Relaxed structures: SrAl2SnO6

Hydrostatic pressure was applied to SrAl2SnO6. The atoms and the lattice relaxed at each pressure.

SrAl2SnO6 (I-42m), at 2 GPa, relaxed in r2SCAN (VASP):
{"group": "I-42m", "cell": {"a": 5.255, "c": 7.395}, "sites": [["Al", "4d", 0, 0.5, 0.25], ["O", "4c", 0, 0.5, 0], ["O", "8i", 0.1823, 0.1823, 0.7837], ["Sn", "2a", 0, 0, 0], ["Sr", "2b", 0, 0, 0.5]]}

SrAl2SnO6 (I-42m), at 2 GPa, relaxed in PBEsol (VASP):
{"group": "I-42m", "cell": {"a": 5.246, "c": 7.418}, "sites": [["Al", "4d", 0, 0.5, 0.25], ["O", "4c", 0, 0.5, 0], ["O", "8i", 0.1824, 0.1824, 0.7831], ["Sn", "2a", 0, 0, 0], ["Sr", "2b", 0, 0, 0.5]]}

SrAl2SnO6 (I-42m), at 4 GPa, relaxed in r2SCAN (VASP):
{"group": "I-42m", "cell": {"a": 5.231, "c": 7.387}, "sites": [["Al", "4d", 0, 0.5, 0.25], ["O", "4c", 0, 0.5, 0], ["O", "8i", 0.1826, 0.1826, 0.7835], ["Sn", "2a", 0, 0, 0], ["Sr", "2b", 0, 0, 0.5]]}

SrAl2SnO6 (I-42m), at 4 GPa, relaxed in PBEsol (VASP):
{"group": "I-42m", "cell": {"a": 5.222, "c": 7.408}, "sites": [["Al", "4d", 0, 0.5, 0.25], ["O", "4c", 0, 0.5, 0], ["O", "8i", 0.1827, 0.1827, 0.7828], ["Sn", "2a", 0, 0, 0], ["Sr", "2b", 0, 0, 0.5]]}

SrAl2SnO6 (I-42m), at 6 GPa, relaxed in r2SCAN (VASP):
{"group": "I-42m", "cell": {"a": 5.208, "c": 7.379}, "sites": [["Al", "4d", 0, 0.5, 0.25], ["O", "4c", 0, 0.5, 0], ["O", "8i", 0.1828, 0.1828, 0.7832], ["Sn", "2a", 0, 0, 0], ["Sr", "2b", 0, 0, 0.5]]}

SrAl2SnO6 (I-42m), at 6 GPa, relaxed in PBEsol (VASP):
{"group": "I-42m", "cell": {"a": 5.199, "c": 7.398}, "sites": [["Al", "4d", 0, 0.5, 0.25], ["O", "4c", 0, 0.5, 0], ["O", "8i", 0.1829, 0.1829, 0.7826], ["Sn", "2a", 0, 0, 0], ["Sr", "2b", 0, 0, 0.5]]}
